Crystal record: Ag2CdSiSe2Te2 (C2)

The starting structure is a calculated one from the Open Quantum Materials Database.

How was it computed?
Structure relaxed by r2SCAN in our DFT code. Relaxed separately: PBEsol (our DFT code) and the machine-learned potential PET-OMAD-S.

Computing times, on virtual CPUs of a shared AMD EPYC server
Method | k-points | One run
r2SCAN (our DFT code) | 5×5×5 | 2.2 min on 1 CPU
r2SCAN (VASP) | 5×5×5 | not given
PBEsol (our DFT code) | 5×5×5 | 78 s on 1 CPU
SCAN+rVV10 (VASP) | 5×5×5 | not given
r2SCAN+SOC (our DFT code) | 5×5×5 | 2.7 min on 2 CPUs
HSE06 (VASP) | 2×2×2 | not given
PET-OMAD-S | n/a | under 1 s on 1 CPU
One run is the wall time to compute the 8-atom cell from scratch, at fixed geometry with those k-points, plus any analysis of its bands, orbitals and charges, which differs between methods. Semilocal runs correct the energies, forces and stresses of HSE06 (VASP) for a coarse k-mesh, and a single run's time leaves them out.

Where are the atoms?
The crystal is monoclinic, C2 (No. 5), with a = 13.666 Å, b = 6.082 Å, c = 6.042 Å, β = 114.9°. Its sites are Si 2b (0, 0.031, 1/2); Se 4c (0.1109, 0.234, 0.380); Ag 4c (0.2505, 0.491, 0.718); Cd 2a (0, 0.507, 0); Te 4c (0.3742, 0.287, 0.158). Cd has 2 Se at 2.72 and 2 Te at 2.85 Å; Si has 2 Se at 2.30 and 2 Te at 2.54 Å; Ag has 2 Se at 2.64 to 2.66 and 2 Te at 2.77 to 2.79 Å.

What is known of its stability?
At 0 K, PBEsol finds no imaginary vibration at the zone centre, though PET-OMAD-S finds a vibration that is very soft or unstable.

What does the calculation predict?
Property | r2SCAN | PBEsol | PET-OMAD-S
Formation energy (eV/atom) | −0.323 | −0.210 | −0.204
Bulk modulus (GPa) | n/a | 49 | 47
Shear modulus (GPa) | n/a | 15 | 15